Trigonal Cs2CdSeSO6 from first principles

Cs2CdSeSO6 was modelled from Rb2CdSe2O6 (R-3m) by replacing Rb by Cs, then replacing 50% of the Se by S in an ordered pattern.

We optimised the atoms and lattice with plane-wave PBEsol in VASP, keeping the symmetry. We then ran the hybrid HSE06@PBE (GPAW) on the result. For comparison we relaxed it with the machine-learned potential SevenNet-l3i5+D3(BJ).

Computing times, on virtual CPUs of a shared Intel Xeon server
Method | k-points | One run
PBEsol (VASP) | 6×6×6 | not given
rSCAN (GPAW) | 6×6×6 | 14 min on 6 CPUs
HSE06@PBE (GPAW) | 3×3×3 | 4.3 min on 4 CPUs
SevenNet-l3i5+D3(BJ) | n/a | under 1 s on 1 CPU
One run is the wall time to compute the 11-atom cell from scratch, at fixed geometry with those k-points, plus any analysis of its bands, orbitals and charges, which differs between methods.

The formation energy's elemental references include the S8 molecule.

{"space_group": "R3m (No. 160, hexagonal axes)", "abc_angstrom": [5.733, 5.733, 20.787], "angles": [90, 90, 120], "sites": [["O", "9b", 0.1904, 0.3809, 0.0693], ["O", "9b", 0.0215, 0.5108, 0.2613], ["S", "3a", 0, 0, 0.3725], ["Se", "3a", 0, 0, 0.6306], ["Cs", "3a", 0, 0, 0.2051], ["Cs", "3a", 0, 0, 0.8003], ["Cd", "3a", 0, 0, 0.9998]]}

Cd has 6 O at 2.31 to 2.38 Å.

At 0 K, PBEsol finds no imaginary vibration at the zone centre.

Property | Method and value
Band gap (eV) | PBEsol gives 3.29, HSE06@PBE gives 4.87
Formation energy (eV/atom) | PBEsol gives −1.480, SevenNet-l3i5+D3(BJ) gives −1.472
Volume per atom (Å³) | PBEsol gives 17.93, SevenNet-l3i5+D3(BJ) gives 18.52
Mean static permittivity | PBEsol gives 8.4
Bulk modulus (GPa) | PBEsol gives 39, SevenNet-l3i5+D3(BJ) gives 36
Harmonic-mean electron mass (m_e) | PBEsol gives 0.622

In PBEsol the gap is indirect.